Tetragonal ScCr4Sb2 from first principles

The starting structure is that of ZrFe4P2 (P42/mnm), with Fe replaced by Cr, Zr replaced by Sc, and P replaced by Sb.

VASP relaxed the atoms and the lattice in PBE, with PBE PAW potentials (Sc_sv, Cr_pv, Sb), a 520 eV cutoff, Gaussian smearing of 0.1 eV and 4×4×4 k-points along the computed cell's own vectors. The spins are collinear and spin–orbit coupling is left out, so no moment has an orbital part. An atom's moment is the part within a sphere round it, so the atoms' moments needn't add up to the cell's. In a test, such moments on V to Ni lay typically 0.2 to 0.4 μB from measured ordered moments. In a test, a search of spin orders like the one below ended with antiparallel spins for three in four known antiferromagnets, and with parallel ones for seven in eight ferromagnets.

Computing times, on virtual CPUs of a shared Intel Xeon server
Method | k-points | Work | Runs | Total CPU time
PBE (VASP) | 4×4×4 | 1 cell of 28 atoms, relaxed | 12 | 17 h
A total includes any relaxation, mostly from another method's geometry, and further runs for band edges, spin states, other properties or references, whose cells and meshes can differ.

The relaxed crystal lies within 0.1 Å of the higher symmetry P42/mnm. In a test of crystals so near a higher symmetry, about one in twenty had stopped over 1 meV per atom short of its minimum. The PBE formation energy is against the pure elements, each relaxed by the same method, and has no fitted corrections. In a test on known compounds, such values lay typically 0.05 eV per atom from measured enthalpies, and over 0.18 in one case of ten. It doesn't show whether the crystal is stable against other compounds.

The crystal is tetragonal (P42nm). Its 28-atom cell in extended XYZ format, in Å:
28
Lattice="-7.3346 0 -4.3689 0 -7.3346 4.3689 0 7.3346 4.3689" pbc="T T T"
Sc -3.667 3.667 4.355
Sc 0 0 2.171
Sc -3.667 -3.667 4.355
Sc 0 0 6.54
Cr -2.911 0.748 6.558
Cr -4.423 -0.748 2.189
Cr -6.579 -4.416 0.004
Cr -0.756 4.416 4.373
Cr -6.586 -2.911 2.189
Cr -0.748 2.911 6.558
Cr -4.416 0.756 4.373
Cr -2.919 -0.756 0.004
Cr -2.911 0.748 2.189
Cr -4.423 -0.748 -2.18
Cr -6.579 2.919 0.004
Cr -0.756 -2.919 4.373
Cr -6.586 -2.911 -2.18
Cr -0.748 2.911 2.189
Cr -4.416 0.756 0.004
Cr -2.919 -0.756 4.373
Sb -2.122 -2.122 2.183
Sb -5.213 -5.213 2.183
Sb -5.789 -1.545 -0.001
Sb -1.545 1.545 4.368
Sb -2.122 5.213 2.183
Sb -5.213 2.122 2.183
Sb -5.789 -1.545 4.368
Sb -1.545 -5.789 4.368

Spin moments in μB, in the same order of atoms:
PBE: 0.00 0.00 0.00 0.00 0.88 0.88 0.88 0.88 −0.88 −0.88 −0.88 −0.88 −0.88 −0.88 −0.88 −0.88 0.88 0.88 0.88 0.88 0.00 0.00 0.00 0.00 0.00 0.00 0.00 0.00

Property | Method and value
Net spin moment of the 28-atom cell | PBE gives 0.00 μB
Formation energy | PBE gives 0.012 eV/atom
Volume | PBE gives 16.79 Å³ per atom

In PBE the state given has antiparallel spins that cancel, and no gap or one of under 0.1 eV. Its spins started with sizes of 3 μB on Cr. The cell was doubled to hold this order. The crystal was first relaxed from a start with parallel spins, and two other patterns of signs were then tried at that geometry. The lower lay 3 meV per atom of Cr below the first state, so it was relaxed in its turn and is the one given. The first had no atom with a moment of 0.1 μB or more, with a net moment of 0.00 μB for this cell. So small a difference leaves the true order open. The relaxation kept the symmetry of the atoms and their starting spins. Any distortions of under 0.02 Å were then averaged out. The crystal started in the space group P42/mnm and ended in P42nm. That change may belong to this one state at 0 K, and need not be seen in a sample.